Computed properties of Ba2Ag3HgGa6 (P-6m2)

Ba2Ag3HgGa6 was derived from BaAg2Sn3 (P6/mmm) by replacing Sn by Ga, then replacing 25% of the Ag by Hg in an ordered pattern.

Our DFT code relaxed the cell in PBEsol, with our DFT code's soft PAW datasets, plane waves to 420 eV, Gaussian smearing of 0.1 eV. A copy was also relaxed with the hybrid HSE12s (our DFT code), the machine-learned potential PET-MAD-S 1.6 and r2SCAN (our DFT code).

Computing times, on virtual CPUs of a shared AMD EPYC server
Method | k-points | One run
PBEsol (our DFT code) | 7×7×4 | 78 s on 1 CPU
r2SCAN (our DFT code) | 7×7×4 | 76 s on 1 CPU
r2SCAN-L (VASP) | 7×7×4 | not given
HSE12s (our DFT code) | 7×7×4 | 2.6 min on 12 CPUs
PET-MAD-S 1.6 | n/a | under 1 s on 1 CPU
One run is the wall time to compute the 12-atom cell from scratch, at fixed geometry with those k-points, plus any analysis of its bands, orbitals and charges, which differs between methods.

HSE12s tends to make a metal's bands too wide and its moments too large, so a GGA is often nearer to measurement. HSE12s is a refit of the screened hybrid HSE06, with more exact exchange of half the range. The density of states is a broadened average over interpolated bands, and can be 20% or more from the value at the Fermi level itself.

Hexagonal, P-6m2 (No. 187), with a = 5.755 Å, c = 8.917 Å
Hg 1c (1/3, 2/3, 0)
Ag 1d (1/3, 2/3, 1/2), 1e (2/3, 1/3, 0), 1f (2/3, 1/3, 1/2)
Ga 6n (0.5029, 0.0059, 0.255)
Ba 1a (0, 0, 0), 1b (0, 0, 1/2)

Property | PBEsol | HSE12s | PET-MAD-S 1.6 | r2SCAN
Formation energy (eV/atom) | −0.302 | n/a | −0.269 | −0.271
Volume per atom (Å³) | 21.32 | 22.45 | 22.21 | 22.01
Bulk modulus (GPa) | 62 | n/a | 55 | 59
Density of states within 0.4 eV of E_F (states/eV per atom) | 0.37 | 0.33 | n/a | 0.35
Shear modulus (GPa) | 27 | n/a | 21 | 26
Debye temperature from elasticity (K) | 222 | n/a | 199 | 218

It has no band gap in PBEsol. It has none in HSE12s either.

At 0 K, PBEsol finds no imaginary vibration at the zone centre.